CaCd2ZnO4 (Amm2)

CaCd2ZnO4 was modelled from MgCd2ZnO4 (Amm2; itself made from ZnO by substitution) by replacing Mg by Ca.

Structure relaxed by PBEsol in the program VASP. Also run on that structure: the hybrid PBE0@PBE (GPAW) and r2SCAN+D4 (VASP). Relaxed separately: the machine-learned potential MACE-MPA-0.

Computing times, on virtual CPUs of a shared server
Method | k-points | One run
PBEsol (VASP) | 11×7×7 | not given
r2SCAN+D4 (VASP) | 11×7×7 | not given
PBE0@PBE (GPAW) | 6×4×4 | 5.9 min on 8 CPUs
MACE-MPA-0 | n/a | under 1 s on 1 CPU
One run is the wall time to compute the 8-atom cell from scratch, at fixed geometry with those k-points, plus any analysis of its bands, orbitals and charges, which differs between methods.

data_CaCd2ZnO4
_symmetry_space_group_name_H-M 'Amm2'
_symmetry_Int_Tables_number 38
_cell_length_a 3.516
_cell_length_b 7.074
_cell_length_c 9.836
_cell_angle_alpha 90
_cell_angle_beta 90
_cell_angle_gamma 90
loop_
_atom_site_label
_atom_site_fract_x
_atom_site_fract_y
_atom_site_fract_z
O1 0.5 0.2314 0.116
O2 0 0 0.3729
O3 0 0 0.892
Ca1 0.5 0 0.5001
Zn1 0.5 0 0.0034
Cd1 0 0.2515 0.2499

Ca has 4 O at 2.16 to 2.22 Å; Zn has 4 O at 1.98 to 2.07 Å; Cd has 4 O at 2.15 to 2.25 Å.

Band gap (eV): PBEsol gives 0.52, PBE0@PBE gives 2.64, r2SCAN+D4 gives 0.95
Formation energy (eV/atom): PBEsol gives −1.567, MACE-MPA-0 gives −1.668
Volume per atom (Å³): PBEsol gives 15.29, MACE-MPA-0 gives 15.99
Bulk modulus (GPa): MACE-MPA-0 gives 86
Harmonic-mean electron mass (m_e): PBEsol gives 0.140, r2SCAN+D4 gives 0.196
Harmonic-mean hole mass (m_e): PBEsol gives 0.41, r2SCAN+D4 gives 0.58

In PBEsol the gap is direct; the valence edge is mainly O p.

At 0 K, MACE-MPA-0 finds no imaginary vibration in a supercell of 64 atoms.